Relaxed structures: LiPt7

In LiPt7, every Pt atom was replaced by Pd or Ag. Each began in the structure of LiPt7, and the atoms and the lattice relaxed within its symmetry.

LiPt7 (Fm-3m), relaxed in LDA:
{"group": "Fm-3m", "cell": {"a": 7.701}, "sites": [["Li", "4b", 0, 0, 0.5], ["Pt", "4a", 0, 0, 0], ["Pt", "24d", 0, 0.25, 0.25]]}

LiPd7 (Fm-3m), relaxed in LDA:
{"group": "Fm-3m", "cell": {"a": 7.617}, "sites": [["Li", "4b", 0, 0, 0.5], ["Pd", "4a", 0, 0, 0], ["Pd", "24d", 0, 0.25, 0.25]]}

LiAg7 (Fm-3m), held on the lattice of LiPt7, relaxed in LDA:
{"group": "Fm-3m", "cell": {"a": 7.701}, "sites": [["Ag", "4a", 0, 0, 0], ["Ag", "24d", 0, 0.25, 0.25], ["Li", "4b", 0, 0, 0.5]]}
